Orthorhombic BaBi5 from first principles

The starting structure is a calculated one from the Alexandria database (agm003299179).

How was it computed?
The geometry is from r2SCAN (our DFT code, 500 eV cutoff) under symmetry constraints. Values from PBEsol (our DFT code) and the machine-learned potential SevenNet-0 follow a separate relaxation.

Computing times, on virtual CPUs of a shared AMD EPYC server
Method | k-points | One run
r2SCAN (our DFT code) | 9×9×9 | 2.1 min on 1 CPU
r2SCAN (VASP) | 9×9×9 | not given
PBEsol (our DFT code) | 9×9×9 | 83 s on 1 CPU
r2SCAN+SOC (our DFT code) | 9×9×9 | 89 s on 4 CPUs
SCAN+rVV10 (VASP) | 9×9×9 | not given
HSE06 (our DFT code) | 9×9×9 | 42 s on 16 CPUs
SevenNet-0 | n/a | under 1 s on 1 CPU
One run is the wall time to compute the 6-atom cell from scratch, at fixed geometry with those k-points, plus any analysis of its bands, orbitals and charges, which differs between methods.

The density of states is a broadened average over interpolated bands, and can be 20% or more from the value at the Fermi level itself.

Where are the atoms?
data_BaBi5
_symmetry_space_group_name_H-M 'Immm'
_symmetry_Int_Tables_number 71
_cell_length_a 4.969
_cell_length_b 7.222
_cell_length_c 11.799
_cell_angle_alpha 90
_cell_angle_beta 90
_cell_angle_gamma 90
loop_
_atom_site_label
_atom_site_fract_x
_atom_site_fract_y
_atom_site_fract_z
Ba1 0 0 0
Bi1 0 0.5 0
Bi2 0 0.2119 0.3351

What does the calculation predict?
Property | r2SCAN | PBEsol | SevenNet-0
Formation energy (eV/atom) | −0.322 | −0.332 | −0.325
Volume per atom (Å³) | 35.28 | 33.26 | 36.74
Bulk modulus (GPa) | n/a | 39 | n/a
Density of states at E_F (states/eV per atom) | 0.58 | 0.63 | n/a
Shear modulus (GPa) | n/a | 13 | n/a
Debye temperature from elasticity (K) | n/a | 121 | n/a
Highest phonon at Γ (cm⁻¹) | n/a | 112 | 78

It has no band gap in r2SCAN, and the states at the Fermi level are mainly Bi p. It has none in HSE06 either.

What is known of its stability?
At 0 K, PBEsol finds no imaginary vibration at the zone centre, though SevenNet-0 finds almost no stiffness against one strain.